Relaxed structures: KNaZn2P2

In KNaZn2P2, every P atom was replaced by As or Sb. Each began in the structure of KNaZn2P2, and the atoms and the lattice relaxed within its symmetry.

KNaZn2P2 (P-3m1), relaxed in PBEsol (Quantum ESPRESSO):
{"group": "P-3m1", "cell": {"a": 4.015, "c": 9.232}, "sites": [["K", "1a", 0, 0, 0], ["Na", "1b", 0, 0, 0.5], ["P", "2d", "1/3", "2/3", 0.7308], ["Zn", "2d", "1/3", "2/3", 0.2757]]}

KNaZn2P2 (P-3m1), relaxed in LDA (GPAW):
{"group": "P-3m1", "cell": {"a": 3.97, "c": 9.045}, "sites": [["K", "1a", 0, 0, 0], ["Na", "1b", 0, 0, 0.5], ["P", "2d", "1/3", "2/3", 0.7308], ["Zn", "2d", "1/3", "2/3", 0.276]]}

KNaZn2As2 (P-3m1), relaxed in PBEsol (Quantum ESPRESSO):
{"group": "P-3m1", "cell": {"a": 4.172, "c": 9.31}, "sites": [["As", "2d", "1/3", "2/3", 0.7317], ["K", "1a", 0, 0, 0], ["Na", "1b", 0, 0, 0.5], ["Zn", "2d", "1/3", "2/3", 0.2791]]}

KNaZn2As2 (P-3m1), relaxed in LDA (GPAW):
{"group": "P-3m1", "cell": {"a": 4.117, "c": 9.111}, "sites": [["As", "2d", "1/3", "2/3", 0.7321], ["K", "1a", 0, 0, 0], ["Na", "1b", 0, 0, 0.5], ["Zn", "2d", "1/3", "2/3", 0.2787]]}

KNaZn2Sb2 (P-3m1), relaxed in PBEsol (Quantum ESPRESSO) (doubtful: two programs disagree under PBEsol):
{"group": "P-3m1", "cell": {"a": 4.472, "c": 9.464}, "sites": [["K", "1a", 0, 0, 0], ["Na", "1b", 0, 0, 0.5], ["Sb", "2d", "1/3", "2/3", 0.7314], ["Zn", "2d", "1/3", "2/3", 0.2905]]}

KNaZn2Sb2 (P-3m1), relaxed in LDA (GPAW):
{"group": "P-3m1", "cell": {"a": 4.411, "c": 9.293}, "sites": [["K", "1a", 0, 0, 0], ["Na", "1b", 0, 0, 0.5], ["Sb", "2d", "1/3", "2/3", 0.7319], ["Zn", "2d", "1/3", "2/3", 0.2892]]}

KNaZn2As2 (P-3m1), held on the lattice of KNaZn2P2, relaxed in PBEsol (Quantum ESPRESSO):
{"group": "P-3m1", "cell": {"a": 4.014, "c": 9.234}, "sites": [["As", "2d", "1/3", "2/3", 0.7335], ["K", "1a", 0, 0, 0], ["Na", "1b", 0, 0, 0.5], ["Zn", "2d", "1/3", "2/3", 0.2802]]}

KNaZn2As2 (P-3m1), held on the lattice of KNaZn2P2, relaxed in LDA (GPAW):
{"group": "P-3m1", "cell": {"a": 3.97, "c": 9.045}, "sites": [["As", "2d", "1/3", "2/3", 0.7335], ["K", "1a", 0, 0, 0], ["Na", "1b", 0, 0, 0.5], ["Zn", "2d", "1/3", "2/3", 0.2799]]}
